Relaxed structures from a DFT study of Ir on Sn's site in SnO2 (P42/mnm)

They can include metastable forms and reference structures, such as a clean host or a free molecule. Learned potentials proposed many of the starting structures, and made any amorphous part.

A periodic cell (IrO48Sn23, charge -1), relaxed in r2SCAN:
72
Lattice="9.5187 0 0 0 9.5187 0 0 0 9.6027" pbc="T T T"
O 1.444 1.469 0
O 3.838 0.921 1.603
O 8.597 0.911 1.61
Sn 2.357 2.358 1.589
Sn 7.167 2.355 1.591
O 0.926 3.844 1.605
O 5.693 3.828 1.597
O 3.828 5.691 1.597
O 8.594 5.674 1.605
Sn 2.354 7.164 1.59
Sn 7.165 7.161 1.589
O 0.92 8.603 1.611
O 5.681 8.597 1.604
Sn 0.001 -0.001 3.188
Sn 4.761 0.001 3.201
O 1.464 1.466 3.219
O 6.214 1.457 3.202
O 3.308 3.305 3.187
O 8.067 3.302 3.203
Sn 0.001 4.76 3.201
Sn 4.761 4.759 3.19
O 1.455 6.217 3.203
O 6.213 6.215 3.187
O 3.305 8.064 3.202
O 8.056 8.053 3.22
O 3.847 0.933 4.8
O 8.594 0.923 4.8
Sn 2.395 2.395 4.8
Sn 7.144 2.377 4.8
O 0.936 3.848 4.801
O 5.685 3.836 4.8
O 3.836 5.683 4.799
O 8.585 5.67 4.8
Sn 2.377 7.142 4.8
Sn 7.126 7.124 4.801
O 0.927 8.595 4.8
O 5.673 8.585 4.8
Sn 0 0.001 6.412
Sn 4.761 0 6.399
O 1.466 1.465 6.381
O 6.215 1.456 6.397
O 3.307 3.304 6.413
O 8.066 3.302 6.396
Sn 0.001 4.76 6.4
Sn 4.76 4.76 6.409
O 1.455 6.216 6.396
O 6.212 6.215 6.413
O 3.307 8.063 6.397
O 8.055 8.055 6.381
O 3.838 0.921 7.996
O 8.602 0.919 7.989
Sn 2.355 2.357 8.011
Sn 7.167 2.356 8.009
O 0.927 3.844 7.995
O 5.693 3.828 8.002
O 3.827 5.691 8.003
O 8.593 5.674 7.995
Sn 2.354 7.163 8.008
Sn 7.165 7.161 8.011
O 0.918 8.6 7.986
O 5.682 8.598 7.997
Sn 4.761 0.001 9.601
O 6.198 1.466 9.601
O 3.304 3.298 9.601
O 8.057 3.319 9.602
Sn 0.001 4.76 9.6
Sn 4.761 4.76 9.601
O 1.465 6.199 9.601
O 6.216 6.221 9.601
O 8.076 8.048 9.601
O 3.322 8.054 9.6
Ir 0.002 9.515 9.598

A periodic cell (IrO48Sn23, charge +1, atomic moments summing to 1.9 μB), relaxed in r2SCAN:
72
Lattice="9.5187 0 0 0 9.5187 0 0 0 9.6027" pbc="T T T"
O 8.628 0.891 1.541
O 0.892 8.628 1.539
O 3.821 0.916 1.594
Sn 2.377 2.376 1.609
Sn 7.136 2.383 1.585
O 0.918 3.822 1.594
O 5.682 3.838 1.593
O 3.839 5.68 1.592
O 8.603 5.698 1.594
Sn 2.385 7.135 1.586
Sn 7.144 7.143 1.609
O 5.699 8.602 1.594
Sn 0.002 -0.001 3.211
Sn 4.761 0 3.199
O 6.24 1.439 3.186
O 1.452 1.453 3.198
O 3.305 3.304 3.196
O 8.082 3.279 3.186
Sn 0.001 4.759 3.2
Sn 4.76 4.759 3.2
O 1.439 6.24 3.187
O 6.215 6.215 3.197
O 3.281 8.08 3.187
O 8.068 8.067 3.199
O 3.847 0.934 4.8
O 8.594 0.925 4.8
Sn 2.387 2.385 4.799
Sn 7.14 2.38 4.8
O 0.936 3.846 4.8
O 5.688 3.832 4.8
O 3.833 5.686 4.8
O 8.585 5.672 4.8
Sn 2.381 7.139 4.8
Sn 7.134 7.133 4.8
O 0.927 8.594 4.8
O 5.674 8.584 4.8
Sn 0.001 0 6.39
Sn 4.761 0 6.401
O 6.24 1.439 6.413
O 1.453 1.452 6.401
O 3.306 3.304 6.402
O 8.081 3.279 6.413
Sn 0.001 4.759 6.401
Sn 4.76 4.76 6.4
O 1.439 6.24 6.413
O 6.215 6.215 6.403
O 3.281 8.081 6.413
O 8.069 8.066 6.401
O 3.821 0.916 8.005
Sn 2.377 2.375 7.99
Sn 7.136 2.384 8.014
O 0.918 3.821 8.005
O 5.681 3.839 8.007
O 3.839 5.68 8.007
O 8.603 5.698 8.005
Sn 2.385 7.135 8.013
Sn 7.145 7.143 7.991
O 5.7 8.602 8.005
O 8.627 0.892 8.058
O 0.893 8.627 8.061
Sn 4.761 0 9.601
Ir 9.517 0.003 9.6
O 1.388 1.388 9.601
O 6.213 1.455 9.601
O 3.277 3.276 9.601
O 8.066 3.306 9.601
Sn 0.001 4.759 9.601
Sn 4.76 4.759 9.601
O 1.455 6.213 9.601
O 6.243 6.243 9.601
O 3.307 8.064 9.601
O 8.132 8.131 9.602

A periodic cell (IrO48Sn23, charge +3), relaxed in r2SCAN:
72
Lattice="9.5187 0 0 0 9.5187 0 0 0 9.6027" pbc="T T T"
O 8.645 0.884 1.494
O 0.884 8.644 1.495
O 3.806 0.916 1.579
Sn 2.414 2.417 1.631
Sn 7.111 2.419 1.582
O 0.916 3.81 1.579
O 5.673 3.855 1.586
O 3.854 5.674 1.584
O 8.612 5.723 1.578
Sn 2.417 7.113 1.581
Sn 7.109 7.113 1.631
O 5.717 8.612 1.579
Sn 0.007 0.003 3.227
Sn 4.764 0.003 3.196
O 1.449 1.448 3.166
O 6.255 1.435 3.17
O 3.311 3.314 3.21
O 8.096 3.275 3.169
Sn 0.008 4.767 3.196
Sn 4.763 4.767 3.207
O 6.215 6.218 3.211
O 1.438 6.253 3.171
O 3.277 8.092 3.17
O 8.082 8.081 3.165
O 3.844 0.937 4.792
O 8.596 0.933 4.794
Sn 2.38 2.379 4.791
Sn 7.141 2.391 4.793
O 0.938 3.844 4.793
O 5.695 3.833 4.791
O 3.834 5.694 4.796
O 8.591 5.684 4.792
Sn 2.391 7.14 4.792
Sn 7.152 7.151 4.791
O 0.934 8.595 4.796
O 5.685 8.591 4.794
Sn 0.004 0.007 6.364
Sn 4.767 0.007 6.391
O 1.448 1.448 6.417
O 6.253 1.439 6.415
O 3.315 3.311 6.372
O 8.091 3.276 6.416
Sn 0.004 4.763 6.39
Sn 4.767 4.763 6.38
O 6.218 6.214 6.371
O 1.435 6.254 6.416
O 3.275 8.095 6.417
O 8.081 8.082 6.417
Sn 7.114 7.109 7.95
O 3.811 0.916 8.006
Sn 2.418 2.414 7.95
Sn 7.113 2.416 8.006
O 0.916 3.805 8.006
O 5.674 3.853 8.002
O 3.854 5.672 8
O 8.613 5.718 8.006
Sn 2.418 7.11 8.005
O 5.724 8.612 8.006
O 8.643 0.884 8.093
O 0.884 8.643 8.095
Ir 0.003 0.003 9.595
Sn 4.766 0.006 9.593
O 1.335 1.334 9.593
O 6.23 1.453 9.596
O 3.266 3.266 9.592
O 8.076 3.299 9.596
Sn 0.006 4.765 9.593
Sn 4.763 4.763 9.594
O 1.454 6.23 9.594
O 6.261 6.26 9.592
O 3.299 8.076 9.593
O 8.191 8.19 9.593

A periodic cell (IrO48Sn23, atomic moments summing to 0.9 μB), relaxed in r2SCAN:
72
Lattice="9.5187 0 0 0 9.5187 0 0 0 9.6027" pbc="T T T"
Ir 0.002 0.006 0.004
O 3.831 0.919 1.596
O 8.614 0.908 1.583
Sn 2.367 2.365 1.598
Sn 7.155 2.373 1.589
O 0.924 3.832 1.596
O 5.692 3.838 1.591
O 3.837 5.688 1.591
O 8.605 5.692 1.595
Sn 2.375 7.155 1.589
Sn 7.161 7.158 1.6
O 0.914 8.615 1.58
O 5.697 8.605 1.595
Sn 0.007 0.002 3.2
Sn 4.766 0.004 3.198
O 1.462 1.464 3.211
O 6.229 1.454 3.193
O 3.31 3.307 3.187
O 8.078 3.297 3.193
Sn 0.007 4.764 3.199
Sn 4.765 4.763 3.193
O 1.453 6.23 3.193
O 6.218 6.218 3.189
O 3.301 8.075 3.193
O 8.067 8.063 3.209
O 3.851 0.937 4.798
O 8.596 0.929 4.798
Sn 2.398 2.396 4.798
Sn 7.146 2.384 4.798
O 5.69 3.838 4.798
O 0.941 3.851 4.799
O 3.838 5.686 4.798
O 8.589 5.674 4.798
Sn 2.386 7.144 4.798
Sn 7.133 7.131 4.798
O 0.933 8.596 4.798
O 5.679 8.589 4.798
Sn 0.005 0.003 6.395
Sn 4.766 0.005 6.398
O 1.462 1.462 6.386
O 6.231 1.452 6.404
O 3.311 3.307 6.408
O 8.079 3.296 6.404
Sn 0.006 4.764 6.399
Sn 4.764 4.763 6.404
O 1.452 6.231 6.404
O 6.217 6.218 6.406
O 3.3 8.075 6.404
O 8.067 8.062 6.387
O 3.832 0.92 8
O 8.616 0.906 8.017
Sn 2.368 2.366 7.997
Sn 7.157 2.372 8.009
O 0.924 3.831 8
O 5.693 3.836 8.005
O 3.836 5.689 8.005
O 8.604 5.693 8.001
Sn 2.373 7.155 8.008
Sn 7.159 7.157 7.994
O 0.91 8.619 8.021
O 5.697 8.605 8
Sn 4.766 0.005 9.599
O 1.413 1.414 9.597
O 6.211 1.464 9.6
O 3.287 3.284 9.6
O 8.068 3.315 9.6
Sn 0.007 4.763 9.598
Sn 4.763 4.761 9.598
O 1.464 6.213 9.6
O 6.24 6.24 9.599
O 3.319 8.063 9.599
O 8.113 8.109 9.597

A periodic cell (IrO48Sn23, charge +2, atomic moments summing to 0.9 μB), relaxed in r2SCAN:
72
Lattice="9.5187 0 0 0 9.5187 0 0 0 9.6027" pbc="T T T"
O 8.633 0.886 1.517
O 0.887 8.632 1.516
O 3.81 0.912 1.589
Sn 2.397 2.395 1.629
Sn 7.121 2.399 1.588
O 0.914 3.809 1.589
O 5.675 3.845 1.591
O 3.845 5.674 1.591
O 8.607 5.709 1.589
Sn 2.4 7.12 1.588
Sn 7.124 7.123 1.629
O 5.711 8.606 1.589
Sn 0.001 -0.001 3.218
Sn 4.761 0 3.201
O 1.448 1.448 3.187
O 6.245 1.435 3.181
O 3.308 3.307 3.209
O 8.086 3.275 3.181
Sn 0.001 4.759 3.201
Sn 4.76 4.759 3.208
O 1.436 6.243 3.181
O 6.212 6.212 3.21
O 3.277 8.084 3.181
O 8.072 8.071 3.188
O 3.843 0.933 4.8
O 8.594 0.925 4.801
Sn 2.379 2.378 4.799
Sn 7.139 2.381 4.8
O 0.934 3.842 4.8
O 5.69 3.829 4.8
O 3.83 5.689 4.8
O 8.587 5.676 4.8
Sn 2.382 7.138 4.8
Sn 7.142 7.14 4.8
O 0.926 8.594 4.8
O 5.678 8.586 4.8
Sn 0 0.001 6.383
Sn 4.761 0 6.399
O 1.449 1.447 6.412
O 6.244 1.436 6.419
O 3.308 3.307 6.389
O 8.085 3.276 6.418
Sn 0.001 4.76 6.399
Sn 4.761 4.759 6.391
O 1.435 6.244 6.418
O 6.213 6.212 6.39
O 3.276 8.084 6.418
O 8.073 8.07 6.412
O 3.81 0.912 8.011
Sn 2.396 2.395 7.97
Sn 7.121 2.399 8.012
O 0.914 3.809 8.011
O 5.675 3.845 8.008
O 3.846 5.673 8.008
O 8.607 5.71 8.011
Sn 2.4 7.12 8.011
Sn 7.124 7.123 7.97
O 5.711 8.606 8.011
O 8.632 0.887 8.081
O 0.888 8.632 8.085
Sn 4.761 0 9.601
Ir 9.517 0.002 9.6
O 1.354 1.353 9.601
O 6.22 1.452 9.601
O 3.267 3.266 9.601
O 8.069 3.3 9.601
Sn 0.001 4.759 9.601
Sn 4.76 4.759 9.601
O 1.452 6.22 9.601
O 6.253 6.253 9.601
O 3.301 8.067 9.601
O 8.166 8.165 9.601

A periodic cell (IrO96Sn47, charge +1, atomic moments summing to 1.9 μB), relaxed in r2SCAN:
144
Lattice="-9.5187 -9.5187 0 9.5187 -9.5187 0 0 -9.5187 9.6027" pbc="T T T"
O -1.449 -15.738 0
Sn 0 -14.273 0
O -3.305 -12.823 0
O 1.459 -12.828 0
O -6.219 -10.968 0
O -1.456 -10.974 0
O 3.31 -10.978 0
Sn -4.754 -9.519 0
Sn 0 -9.519 0
Sn 4.754 -9.518 0
O -8.133 -8.133 0
O -3.31 -8.059 0
O 1.456 -8.063 0
O 6.218 -8.07 0
O -6.242 -6.242 0
O -1.459 -6.209 0
O 3.304 -6.214 0
Sn -4.759 -4.759 0
Sn 0 -4.764 0
Sn 4.759 -4.759 0
O -3.276 -3.276 0
O 1.449 -3.3 0
O -1.386 -1.386 0
Ir -0.001 0.001 -0.001
O -0.891 -18.147 1.542
O -8.629 -10.409 1.54
Sn -2.384 -16.654 1.589
Sn 2.378 -16.659 1.614
O -3.834 -15.203 1.599
O 0.92 -15.222 1.592
O -5.685 -13.352 1.599
O -0.924 -13.359 1.602
O 3.838 -13.357 1.595
Sn -7.135 -11.902 1.59
Sn -2.38 -11.898 1.599
Sn 2.379 -11.898 1.6
Sn 7.14 -11.897 1.614
O -3.84 -10.442 1.602
O 0.925 -10.444 1.6
O 5.704 -10.439 1.592
O -5.704 -8.599 1.592
O -0.926 -8.594 1.6
O 3.84 -8.595 1.602
Sn -2.379 -7.139 1.6
Sn 2.38 -7.139 1.599
O -3.838 -5.681 1.595
O 0.924 -5.679 1.602
O -0.92 -3.815 1.592
O -1.451 -20.489 3.199
Sn 0 -19.037 3.214
O -3.278 -17.601 3.188
O 1.451 -17.586 3.199
O -1.436 -15.76 3.188
O -6.213 -15.732 3.197
O 3.303 -15.734 3.204
Sn -4.759 -14.278 3.198
Sn 0.003 -14.282 3.2
Sn 4.759 -14.278 3.203
O -8.083 -12.796 3.188
O -3.306 -12.824 3.197
O 1.459 -12.828 3.201
O 6.215 -12.822 3.204
O -6.241 -10.954 3.188
O -1.455 -10.974 3.2
O 3.309 -10.978 3.2
Sn -4.763 -9.515 3.2
Sn 0 -9.519 3.196
Sn 4.763 -9.522 3.2
O -3.309 -8.059 3.2
O 1.455 -8.064 3.2
O -1.459 -6.21 3.2
Sn -0.004 -4.755 3.2
Sn -2.381 -21.419 4.809
O 0.925 -19.962 4.8
O -0.925 -18.112 4.801
O 3.837 -18.11 4.805
Sn -2.38 -16.658 4.8
Sn 2.381 -16.656 4.809
O -3.833 -15.204 4.798
O 0.927 -15.2 4.804
O 5.685 -15.204 4.805
O -5.685 -13.352 4.798
O -0.927 -13.356 4.798
O 3.833 -13.352 4.805
O 8.592 -13.356 4.805
Sn -7.139 -11.898 4.8
Sn -2.381 -11.9 4.794
Sn 2.38 -11.899 4.803
O -3.837 -10.445 4.798
O 0.925 -10.444 4.802
O 5.682 -10.446 4.804
O -0.925 -8.594 4.802
O 3.837 -8.592 4.798
Sn -2.38 -7.139 4.803
Sn 2.381 -7.137 4.794
O 0.927 -5.681 4.798
Sn 0.004 -23.801 6.402
O 1.459 -22.347 6.402
O -1.455 -20.492 6.403
O 3.309 -20.497 6.402
Sn -4.763 -19.034 6.402
Sn 0 -19.037 6.406
Sn 4.763 -19.041 6.402
O -3.309 -17.578 6.402
O 1.455 -17.582 6.403
O 6.241 -17.601 6.415
O 8.082 -15.76 6.415
O -6.215 -15.734 6.398
O -1.459 -15.728 6.402
O 3.305 -15.732 6.405
Sn -4.76 -14.278 6.4
Sn -0.004 -14.274 6.402
Sn 4.759 -14.278 6.404
O -3.304 -12.822 6.398
O 1.436 -12.796 6.414
O 6.213 -12.824 6.405
O -1.451 -10.97 6.404
O 3.278 -10.955 6.414
Sn 0 -9.519 6.389
O 1.451 -8.068 6.404
O 0.92 -24.741 8.01
O -0.924 -22.877 8
O 3.838 -22.875 8.008
Sn -2.38 -21.417 8.004
Sn 2.379 -21.417 8.003
O -3.84 -19.961 8
O 0.925 -19.963 8.003
O 5.704 -19.957 8.01
O -5.704 -18.117 8.01
O -0.926 -18.112 8.003
O 3.84 -18.114 8
Sn -7.141 -16.659 7.988
Sn -2.379 -16.658 8.003
Sn 2.38 -16.658 8.003
Sn 7.135 -16.654 8.013
O -3.838 -15.2 8.008
O 0.923 -15.197 8
O 5.685 -15.203 8.003
O 3.833 -13.352 8.003
O -0.92 -13.334 8.01
Sn -2.378 -11.897 7.988
Sn 2.383 -11.902 8.013
O 8.628 -18.146 8.061
O 0.891 -10.409 8.062

A periodic cell (IrO96Sn47, atomic moments summing to 0.9 μB), relaxed in r2SCAN:
144
Lattice="-9.5187 -9.5187 0 9.5187 -9.5187 0 0 -9.5187 9.6027" pbc="T T T"
Ir -0.001 -19.037 0.003
O -1.458 -15.726 0
Sn -0.004 -14.276 0
O -3.304 -12.821 0
O 1.454 -12.824 0
O -6.208 -10.977 0
O -1.455 -10.973 0
O 3.305 -10.974 0
Sn -4.758 -9.521 0
Sn -0.001 -9.518 0
Sn 4.757 -9.515 0
O -8.111 -8.109 -0.001
O -3.307 -8.063 0
O 1.453 -8.064 0
O 6.206 -8.06 0
O -6.234 -6.234 0
O -1.456 -6.213 0
O 3.302 -6.216 0
Sn -4.76 -4.759 0
Sn 0.002 -4.761 0
Sn 4.759 -4.759 0
O -3.286 -3.285 0
O 1.457 -3.311 0
O -1.409 -1.409 -0.001
O -0.909 -18.13 1.577
Sn -2.371 -16.668 1.592
Sn 2.364 -16.672 1.603
O -3.832 -15.206 1.6
O 0.921 -15.209 1.596
O -0.923 -13.352 1.602
O 3.835 -13.354 1.595
O -5.689 -13.35 1.6
Sn -7.15 -11.888 1.592
Sn -2.379 -11.897 1.601
Sn 2.378 -11.898 1.6
Sn 7.153 -11.883 1.603
O -8.611 -10.425 1.577
O -3.834 -10.441 1.602
O 0.924 -10.443 1.601
O 5.69 -10.439 1.596
O -5.692 -8.598 1.596
O -0.925 -8.594 1.602
O 3.832 -8.596 1.602
Sn -2.38 -7.139 1.6
Sn 2.378 -7.14 1.601
O -3.836 -5.683 1.595
O 0.922 -5.685 1.602
O -0.922 -3.828 1.596
O -1.456 -20.494 3.209
Sn -0.001 -19.037 3.192
O -3.294 -17.591 3.197
O 1.455 -17.581 3.209
O -6.214 -15.732 3.199
O -1.447 -15.745 3.196
O 3.303 -15.734 3.196
Sn -4.76 -14.278 3.196
Sn 0 -14.281 3.2
Sn 4.759 -14.278 3.201
O -8.074 -12.811 3.197
O -3.306 -12.823 3.199
O 1.456 -12.826 3.2
O 6.214 -12.822 3.196
O -6.226 -10.965 3.196
O -1.456 -10.974 3.202
O 3.307 -10.976 3.2
Sn -4.763 -9.517 3.2
Sn -0.001 -9.519 3.204
Sn 4.761 -9.52 3.2
O -3.308 -8.061 3.2
O 1.454 -8.063 3.201
O -1.458 -6.212 3.2
Sn -0.002 -4.756 3.201
O 0.924 -19.962 4.799
O -5.681 -18.109 4.799
O -0.926 -18.113 4.799
O 3.838 -18.11 4.804
Sn -7.136 -16.654 4.799
Sn -2.38 -16.658 4.8
Sn 2.383 -16.654 4.803
O -8.591 -15.198 4.799
O -3.835 -15.203 4.799
O 0.927 -15.198 4.804
O 5.684 -15.203 4.803
O -5.685 -13.353 4.8
O -0.929 -13.357 4.799
O 3.833 -13.353 4.803
O 8.59 -13.357 4.804
Sn -7.141 -11.897 4.8
Sn -2.384 -11.902 4.8
Sn 2.378 -11.898 4.803
Sn 7.135 -11.902 4.803
O -3.839 -10.446 4.799
O 0.925 -10.443 4.804
O 5.68 -10.446 4.803
O -0.926 -8.594 4.804
Sn -2.38 -7.14 4.803
Sn 0 -23.799 6.402
O 1.456 -22.344 6.402
O -1.456 -20.492 6.401
O 3.307 -20.494 6.402
Sn -4.763 -19.036 6.402
Sn -0.001 -19.037 6.399
Sn 4.761 -19.038 6.402
O -3.308 -17.58 6.402
O 1.454 -17.582 6.401
O 6.225 -17.591 6.407
O -6.215 -15.733 6.406
O -1.458 -15.73 6.402
O 3.305 -15.732 6.404
O 8.072 -15.745 6.407
Sn -4.76 -14.278 6.402
Sn -0.002 -14.275 6.402
Sn 4.759 -14.278 6.407
O -3.305 -12.822 6.407
O 1.445 -12.811 6.407
O 6.213 -12.824 6.404
O -1.456 -10.975 6.394
O 3.292 -10.964 6.406
Sn -0.001 -9.519 6.409
O 1.455 -8.062 6.394
O 0.921 -24.728 8.006
O -0.923 -22.87 8.001
O 3.834 -22.873 8.007
Sn -2.379 -21.416 8.002
Sn 2.378 -21.416 8.002
O -3.834 -19.959 8
O 0.924 -19.962 8.001
O 5.69 -19.958 8.007
O -5.692 -18.117 8.006
O -0.926 -18.113 8.001
O 3.832 -18.115 8
O 8.611 -18.132 8.027
Sn -7.154 -16.671 8
Sn -2.38 -16.658 8.002
Sn 2.378 -16.659 8.002
Sn 7.149 -16.668 8.011
O -3.836 -15.202 8.007
O 0.922 -15.204 8
O 5.688 -15.206 8.002
O -0.922 -13.347 8.006
O 3.83 -13.35 8.003
Sn -2.367 -11.884 8
Sn 2.369 -11.888 8.011
O 0.906 -10.424 8.027

A periodic cell (IrO96Sn47, charge +2, atomic moments summing to 0.9 μB), relaxed in r2SCAN:
144
Lattice="-9.5187 -9.5187 0 9.5187 -9.5187 0 0 -9.5187 9.6027" pbc="T T T"
O -1.439 -15.752 0
Sn -0.002 -14.27 0
O -3.306 -12.824 0
O 1.464 -12.835 0
O -6.233 -10.958 0
O -1.457 -10.976 0
O 3.317 -10.983 0
Sn -4.751 -9.52 0
Sn 0 -9.519 0
Sn 4.75 -9.517 0
O -8.166 -8.166 0.001
O -3.317 -8.054 0
O 1.457 -8.061 0
O 6.232 -8.08 0
O -6.254 -6.254 0
O -1.464 -6.202 0
O 3.306 -6.213 0
Sn -4.76 -4.759 0
Sn 0.001 -4.768 0
Sn 4.759 -4.759 0
O -3.265 -3.264 0
O 1.439 -3.286 0
O -1.353 -1.353 -0.001
O -0.885 -18.155 1.524
O -8.636 -10.403 1.523
Sn -2.395 -16.642 1.591
Sn 2.395 -16.643 1.635
O -3.836 -15.201 1.599
O 0.916 -15.24 1.585
O -5.683 -13.355 1.599
O -0.925 -13.366 1.603
O 3.84 -13.359 1.594
Sn -7.124 -11.914 1.591
Sn -2.381 -11.9 1.597
Sn 2.38 -11.899 1.599
Sn 7.124 -11.913 1.634
O -3.847 -10.443 1.603
O 0.927 -10.445 1.597
O 5.721 -10.435 1.585
O -5.722 -8.603 1.585
O -0.927 -8.592 1.597
O 3.847 -8.594 1.603
Sn -2.381 -7.138 1.599
Sn 2.381 -7.137 1.597
O -3.84 -5.678 1.593
O 0.925 -5.671 1.603
O -0.916 -3.797 1.585
O -1.447 -20.485 3.192
Sn 0 -19.037 3.232
O -3.267 -17.608 3.184
O 1.447 -17.59 3.192
O -1.429 -15.771 3.184
O -6.213 -15.732 3.195
O 3.305 -15.732 3.217
Sn -4.76 -14.278 3.2
Sn 0.005 -14.285 3.201
Sn 4.759 -14.278 3.206
O -8.09 -12.785 3.184
O -3.306 -12.824 3.195
O 1.461 -12.833 3.198
O 6.213 -12.824 3.217
O -1.454 -10.973 3.195
O 3.314 -10.981 3.198
O -6.252 -10.947 3.184
Sn -4.767 -9.514 3.201
Sn 0 -9.519 3.19
Sn 4.766 -9.524 3.201
O -3.315 -8.057 3.198
O 1.454 -8.064 3.195
O -1.462 -6.204 3.198
Sn -0.005 -4.752 3.201
O -0.926 -22.873 4.806
Sn -2.378 -21.416 4.816
O -3.835 -19.963 4.806
O 0.926 -19.963 4.805
O -0.926 -18.112 4.805
O 3.835 -18.112 4.806
Sn -2.38 -16.657 4.802
Sn 2.378 -16.659 4.816
O -3.833 -15.204 4.796
O 0.926 -15.202 4.806
O 5.686 -15.205 4.807
O -5.686 -13.352 4.796
O -0.926 -13.354 4.797
O 3.833 -13.352 4.807
Sn -7.138 -11.899 4.803
Sn -2.379 -11.897 4.787
Sn 2.38 -11.899 4.801
O -3.835 -10.444 4.797
O 0.926 -10.444 4.798
O -0.926 -8.593 4.798
O 3.835 -8.593 4.797
Sn -2.381 -7.138 4.8
Sn 2.378 -7.14 4.787
O 0.926 -5.684 4.797
Sn 0.005 -23.804 6.402
O 1.462 -22.352 6.405
O -1.454 -20.492 6.408
O 3.315 -20.499 6.405
Sn -4.766 -19.032 6.402
Sn 0 -19.037 6.413
Sn 4.766 -19.042 6.402
O -3.315 -17.575 6.405
O 1.454 -17.583 6.408
O 6.252 -17.609 6.419
O 8.09 -15.771 6.418
O -6.214 -15.732 6.386
O -1.462 -15.723 6.404
O 3.305 -15.732 6.408
Sn -4.76 -14.278 6.397
Sn -0.005 -14.271 6.402
Sn 4.759 -14.278 6.403
O -3.306 -12.824 6.386
O 1.428 -12.785 6.419
O 6.213 -12.824 6.408
O -1.447 -10.966 6.41
O 3.267 -10.948 6.418
Sn 0 -9.519 6.371
O 1.447 -8.071 6.41
O 0.916 -24.759 8.018
O -0.925 -22.885 8
O 3.84 -22.878 8.01
Sn -2.381 -21.419 8.006
Sn 2.38 -21.418 8.004
O -3.847 -19.962 7.999
O 0.927 -19.964 8.005
O 5.722 -19.953 8.018
O -5.722 -18.121 8.018
O -0.927 -18.111 8.005
O 3.847 -18.113 8
Sn -2.38 -16.657 8.004
Sn 2.381 -16.656 8.006
Sn -7.125 -16.643 7.969
Sn 7.123 -16.642 8.012
O -3.841 -15.197 8.009
O 0.925 -15.19 8
O 5.683 -15.201 8.004
O 3.836 -13.355 8.005
O -0.916 -13.316 8.018
Sn -2.395 -11.913 7.968
Sn 2.395 -11.914 8.012
O 8.635 -18.153 8.078
O 0.885 -10.402 8.079
Ir -0.001 -9.518 9.602

A periodic cell (IrO48Sn23, charge +2, net moment 1 μB), relaxed in HSE06:
72
Lattice="9.5187 0 0 0 9.5187 0 0 0 9.6027" pbc="T T T"
Ir 0.004 9.515 0.001
O 8.645 0.874 1.493
O 0.876 8.644 1.498
O 3.81 0.91 1.587
Sn 2.393 2.392 1.632
Sn 7.121 2.399 1.587
O 0.911 3.809 1.587
O 5.673 3.848 1.589
O 3.848 5.672 1.589
O 8.609 5.71 1.587
Sn 2.399 7.121 1.586
Sn 7.128 7.127 1.632
O 5.711 8.609 1.587
Sn 0.001 0 3.214
Sn 4.76 0 3.197
O 1.448 1.448 3.188
O 6.248 1.438 3.18
O 3.304 3.303 3.209
O 8.082 3.272 3.18
Sn 0.001 4.759 3.197
Sn 4.76 4.76 3.206
O 1.44 6.246 3.179
O 6.217 6.216 3.209
O 3.274 8.08 3.179
O 8.072 8.072 3.188
O 3.845 0.927 4.799
O 8.598 0.921 4.799
Sn 2.377 2.377 4.8
Sn 7.139 2.381 4.8
O 0.928 3.844 4.8
O 5.687 3.833 4.8
O 3.834 5.686 4.8
O 8.592 5.675 4.799
Sn 2.382 7.138 4.8
Sn 7.143 7.142 4.8
O 0.922 8.598 4.799
O 5.676 8.591 4.8
Sn 0.001 0.001 6.384
Sn 4.76 0 6.402
O 1.449 1.448 6.412
O 6.247 1.439 6.42
O 3.304 3.302 6.391
O 8.081 3.272 6.42
Sn 0.001 4.76 6.402
Sn 4.76 4.759 6.394
O 1.439 6.247 6.42
O 6.217 6.216 6.391
O 3.272 8.081 6.42
O 8.072 8.071 6.412
O 3.81 0.91 8.013
Sn 2.393 2.392 7.967
Sn 7.122 2.398 8.012
O 0.911 3.809 8.013
O 5.673 3.847 8.011
O 3.848 5.672 8.01
O 8.61 5.709 8.013
Sn 2.399 7.121 8.013
Sn 7.128 7.126 7.967
O 5.711 8.609 8.013
O 8.646 0.873 8.106
O 0.874 8.646 8.104
Sn 4.76 0 9.601
O 1.329 1.329 9.601
O 6.223 1.456 9.601
O 3.257 3.256 9.601
O 8.064 3.297 9.601
Sn 0.001 4.76 9.601
Sn 4.76 4.76 9.601
O 1.456 6.222 9.601
O 6.263 6.263 9.601
O 3.298 8.063 9.601
O 8.191 8.19 9.601
